Computed properties of PtRhCo4Ni2Al8 (I4/mmm)

PtRhCo4Ni2Al8 was derived from RhCo2NiAl4 (P4/mmm; itself made from CoAl by substitution) by replacing 50% of the Rh by Pt in an ordered pattern.

Method
We optimised the atoms and lattice with plane-wave PBE in Quantum ESPRESSO, keeping the symmetry. We then ran LAK (VASP) and LDA (VASP) on the result. For comparison we relaxed it with the machine-learned potential MACE-MPA-0.

Computing times, on virtual CPUs of a shared server
Method | k-points | One run
PBE (Quantum ESPRESSO) | 8×8×8 | 11 min on 16 CPUs
LDA (VASP) | 8×8×8 | not given
LAK (VASP) | 8×8×8 | not given
MACE-MPA-0 | n/a | under 1 s on 1 CPU
One run is the wall time to compute the 16-atom cell from scratch, at fixed geometry with those k-points, plus any analysis of its bands, orbitals and charges, which differs between methods.

The density of states is a broadened average over interpolated bands, and can be 20% or more from the value at the Fermi level itself. The spins were started parallel, and another order may lie lower.

Properties
Property | Method and value
Formation energy (eV/atom) | PBE gives −0.682, MACE-MPA-0 gives −0.716
Spin moment per atom (μB) | PBE gives 0.15, LAK gives 0.21, LDA gives 0.10
Volume per atom (Å³) | PBE gives 12.39, MACE-MPA-0 gives 12.28
Bulk modulus (GPa) | MACE-MPA-0 gives 188
Density of states within 0.4 eV of E_F (states/eV per atom) | PBE gives 0.46, LAK gives 0.31, LDA gives 0.53

It has no band gap in PBE.

Stability
At 0 K, MACE-MPA-0 finds no imaginary vibration in a supercell of 64 atoms.

Structure
data_PtRhCo4Ni2Al8
_symmetry_space_group_name_H-M 'I4/mmm'
_symmetry_Int_Tables_number 139
_cell_length_a 4.119
_cell_length_b 4.119
_cell_length_c 23.362
_cell_angle_alpha 90
_cell_angle_beta 90
_cell_angle_gamma 90
loop_
_atom_site_label
_atom_site_fract_x
_atom_site_fract_y
_atom_site_fract_z
Al1 0 0.5 0.0699
Al2 0 0.5 0.1885
Co1 0 0 0.371
Co2 0 0 0.1282
Ni1 0 0 0.2496
Pt1 0 0 0.5
Rh1 0 0 0